Relaxed structures: Na2Ta2Se3S

Biaxial strain was applied to Na2Ta2Se3S in the (0001) plane. Positive strain is tensile. The atoms and the rest of the lattice relaxed, so that the only stress is the imposed one.

Na2Ta2Se3S (P3m1), relaxed in HSE06 (VASP):
{"group": "P3m1", "cell": {"a": 3.476, "c": 14.787}, "sites": [["Na", "1b", "1/3", "2/3", 0.4895], ["Na", "1b", "1/3", "2/3", 0.9984], ["S", "1a", 0, 0, 0.132], ["Se", "1a", 0, 0, 0.3457], ["Se", "1c", "2/3", "1/3", 0.6317], ["Se", "1c", "2/3", "1/3", 0.8544], ["Ta", "1b", "1/3", "2/3", 0.2339], ["Ta", "1b", "1/3", "2/3", 0.7431]]}

Na2Ta2Se3S (P3m1), -2% biaxial strain in the (0001) plane, relaxed in HSE06 (VASP):
{"group": "P3m1", "cell": {"a": 3.406, "c": 14.957}, "sites": [["Na", "1b", "1/3", "2/3", 0.4895], ["Na", "1b", "1/3", "2/3", 0.9985], ["S", "1a", 0, 0, 0.1316], ["Se", "1a", 0, 0, 0.3459], ["Se", "1c", "2/3", "1/3", 0.6313], ["Se", "1c", "2/3", "1/3", 0.8549], ["Ta", "1b", "1/3", "2/3", 0.2338], ["Ta", "1b", "1/3", "2/3", 0.7431]]}

Na2Ta2Se3S (P3m1), -2% biaxial strain in the (0001) plane, relaxed in PBEsol (VASP):
{"group": "P3m1", "cell": {"a": 3.392, "c": 14.991}, "sites": [["Na", "1b", "1/3", "2/3", 0.4893], ["Na", "1b", "1/3", "2/3", 0.9989], ["S", "1a", 0, 0, 0.1315], ["Se", "1a", 0, 0, 0.3459], ["Se", "1c", "2/3", "1/3", 0.6312], ["Se", "1c", "2/3", "1/3", 0.8553], ["Ta", "1b", "1/3", "2/3", 0.2335], ["Ta", "1b", "1/3", "2/3", 0.7432]]}

Na2Ta2Se3S (P3m1), -2% biaxial strain in the (0001) plane, relaxed in r2SCAN (VASP):
{"group": "P3m1", "cell": {"a": 3.431, "c": 14.878}, "sites": [["Na", "1b", "1/3", "2/3", 0.4895], ["Na", "1b", "1/3", "2/3", 0.9983], ["S", "1a", 0, 0, 0.1306], ["Se", "1a", 0, 0, 0.347], ["Se", "1c", "2/3", "1/3", 0.6303], ["Se", "1c", "2/3", "1/3", 0.856], ["Ta", "1b", "1/3", "2/3", 0.2338], ["Ta", "1b", "1/3", "2/3", 0.7431]]}

Na2Ta2Se3S (P3m1), -1% biaxial strain in the (0001) plane, relaxed in HSE06 (VASP):
{"group": "P3m1", "cell": {"a": 3.441, "c": 14.871}, "sites": [["Na", "1b", "1/3", "2/3", 0.4896], ["Na", "1b", "1/3", "2/3", 0.9984], ["S", "1a", 0, 0, 0.1318], ["Se", "1a", 0, 0, 0.3457], ["Se", "1c", "2/3", "1/3", 0.6315], ["Se", "1c", "2/3", "1/3", 0.8547], ["Ta", "1b", "1/3", "2/3", 0.2338], ["Ta", "1b", "1/3", "2/3", 0.7431]]}

Na2Ta2Se3S (P3m1), -1% biaxial strain in the (0001) plane, relaxed in PBEsol (VASP):
{"group": "P3m1", "cell": {"a": 3.426, "c": 14.894}, "sites": [["Na", "1b", "1/3", "2/3", 0.4893], ["Na", "1b", "1/3", "2/3", 0.9988], ["S", "1a", 0, 0, 0.1316], ["Se", "1a", 0, 0, 0.3458], ["Se", "1c", "2/3", "1/3", 0.6313], ["Se", "1c", "2/3", "1/3", 0.8551], ["Ta", "1b", "1/3", "2/3", 0.2335], ["Ta", "1b", "1/3", "2/3", 0.7432]]}

Na2Ta2Se3S (P3m1), -1% biaxial strain in the (0001) plane, relaxed in r2SCAN (VASP):
{"group": "P3m1", "cell": {"a": 3.466, "c": 14.79}, "sites": [["Na", "1b", "1/3", "2/3", 0.4896], ["Na", "1b", "1/3", "2/3", 0.9982], ["S", "1a", 0, 0, 0.1308], ["Se", "1a", 0, 0, 0.3469], ["Se", "1c", "2/3", "1/3", 0.6304], ["Se", "1c", "2/3", "1/3", 0.8558], ["Ta", "1b", "1/3", "2/3", 0.2338], ["Ta", "1b", "1/3", "2/3", 0.7431]]}

Na2Ta2Se3S (P3m1), +1% biaxial strain in the (0001) plane, relaxed in HSE06 (VASP):
{"group": "P3m1", "cell": {"a": 3.511, "c": 14.703}, "sites": [["Na", "1b", "1/3", "2/3", 0.4896], ["Na", "1b", "1/3", "2/3", 0.9983], ["S", "1a", 0, 0, 0.1321], ["Se", "1a", 0, 0, 0.3456], ["Se", "1c", "2/3", "1/3", 0.6318], ["Se", "1c", "2/3", "1/3", 0.8542], ["Ta", "1b", "1/3", "2/3", 0.2339], ["Ta", "1b", "1/3", "2/3", 0.743]]}

Na2Ta2Se3S (P3m1), +1% biaxial strain in the (0001) plane, relaxed in PBEsol (VASP):
{"group": "P3m1", "cell": {"a": 3.495, "c": 14.707}, "sites": [["Na", "1b", "1/3", "2/3", 0.4895], ["Na", "1b", "1/3", "2/3", 0.9985], ["S", "1a", 0, 0, 0.132], ["Se", "1a", 0, 0, 0.3456], ["Se", "1c", "2/3", "1/3", 0.6316], ["Se", "1c", "2/3", "1/3", 0.8547], ["Ta", "1b", "1/3", "2/3", 0.2336], ["Ta", "1b", "1/3", "2/3", 0.7431]]}

Na2Ta2Se3S (P3m1), +1% biaxial strain in the (0001) plane, relaxed in r2SCAN (VASP):
{"group": "P3m1", "cell": {"a": 3.536, "c": 14.613}, "sites": [["Na", "1b", "1/3", "2/3", 0.4887], ["Na", "1b", "1/3", "2/3", 0.9989], ["S", "1a", 0, 0, 0.1312], ["Se", "1a", 0, 0, 0.3468], ["Se", "1c", "2/3", "1/3", 0.6305], ["Se", "1c", "2/3", "1/3", 0.8555], ["Ta", "1b", "1/3", "2/3", 0.234], ["Ta", "1b", "1/3", "2/3", 0.743]]}

Na2Ta2Se3S (P3m1), +2% biaxial strain in the (0001) plane, relaxed in HSE06 (VASP):
{"group": "P3m1", "cell": {"a": 3.546, "c": 14.622}, "sites": [["Na", "1b", "1/3", "2/3", 0.4897], ["Na", "1b", "1/3", "2/3", 0.998], ["S", "1a", 0, 0, 0.1323], ["Se", "1a", 0, 0, 0.3456], ["Se", "1c", "2/3", "1/3", 0.632], ["Se", "1c", "2/3", "1/3", 0.8541], ["Ta", "1b", "1/3", "2/3", 0.234], ["Ta", "1b", "1/3", "2/3", 0.743]]}

Na2Ta2Se3S (P3m1), +2% biaxial strain in the (0001) plane, relaxed in PBEsol (VASP):
{"group": "P3m1", "cell": {"a": 3.53, "c": 14.617}, "sites": [["Na", "1b", "1/3", "2/3", 0.4895], ["Na", "1b", "1/3", "2/3", 0.9984], ["S", "1a", 0, 0, 0.1321], ["Se", "1a", 0, 0, 0.3456], ["Se", "1c", "2/3", "1/3", 0.6317], ["Se", "1c", "2/3", "1/3", 0.8545], ["Ta", "1b", "1/3", "2/3", 0.2336], ["Ta", "1b", "1/3", "2/3", 0.7431]]}

Na2Ta2Se3S (P3m1), +2% biaxial strain in the (0001) plane, relaxed in r2SCAN (VASP):
{"group": "P3m1", "cell": {"a": 3.571, "c": 14.529}, "sites": [["Na", "1b", "1/3", "2/3", 0.4894], ["Na", "1b", "1/3", "2/3", 0.9979], ["S", "1a", 0, 0, 0.1312], ["Se", "1a", 0, 0, 0.3469], ["Se", "1c", "2/3", "1/3", 0.6307], ["Se", "1c", "2/3", "1/3", 0.8553], ["Ta", "1b", "1/3", "2/3", 0.234], ["Ta", "1b", "1/3", "2/3", 0.7431]]}

Na2Ta2Se3S (P3m1), +2% biaxial strain in the (0001) plane, relaxed in LDA (GPAW):
{"group": "P3m1", "cell": {"a": 3.498, "c": 14.384}, "sites": [["Na", "1b", "1/3", "2/3", 0.4896], ["Na", "1b", "1/3", "2/3", 0.9982], ["S", "1a", 0, 0, 0.1312], ["Se", "1a", 0, 0, 0.3467], ["Se", "1c", "2/3", "1/3", 0.6307], ["Se", "1c", "2/3", "1/3", 0.8555], ["Ta", "1b", "1/3", "2/3", 0.2336], ["Ta", "1b", "1/3", "2/3", 0.7431]]}

Na2Ta2Se3S (P3m1), +2% biaxial strain in the (0001) plane, other dimensions held, relaxed in HSE06 (VASP):
{"group": "P3m1", "cell": {"a": 3.546, "c": 14.784}, "sites": [["Na", "1b", "1/3", "2/3", 0.4897], ["Na", "1b", "1/3", "2/3", 0.9983], ["S", "1a", 0, 0, 0.1331], ["Se", "1a", 0, 0, 0.3446], ["Se", "1c", "2/3", "1/3", 0.6328], ["Se", "1c", "2/3", "1/3", 0.8532], ["Ta", "1b", "1/3", "2/3", 0.2339], ["Ta", "1b", "1/3", "2/3", 0.743]]}

Na2Ta2Se3S (P3m1), +2% biaxial strain in the (0001) plane, other dimensions held, relaxed in PBEsol (VASP):
{"group": "P3m1", "cell": {"a": 3.53, "c": 14.799}, "sites": [["Na", "1b", "1/3", "2/3", 0.4896], ["Na", "1b", "1/3", "2/3", 0.9986], ["S", "1a", 0, 0, 0.133], ["Se", "1a", 0, 0, 0.3445], ["Se", "1c", "2/3", "1/3", 0.6327], ["Se", "1c", "2/3", "1/3", 0.8535], ["Ta", "1b", "1/3", "2/3", 0.2335], ["Ta", "1b", "1/3", "2/3", 0.7431]]}

Na2Ta2Se3S (P3m1), +2% biaxial strain in the (0001) plane, other dimensions held, relaxed in r2SCAN (VASP):
{"group": "P3m1", "cell": {"a": 3.571, "c": 14.702}, "sites": [["Na", "1b", "1/3", "2/3", 0.4894], ["Na", "1b", "1/3", "2/3", 0.9989], ["S", "1a", 0, 0, 0.132], ["Se", "1a", 0, 0, 0.3457], ["Se", "1c", "2/3", "1/3", 0.6315], ["Se", "1c", "2/3", "1/3", 0.8543], ["Ta", "1b", "1/3", "2/3", 0.2339], ["Ta", "1b", "1/3", "2/3", 0.7429]]}
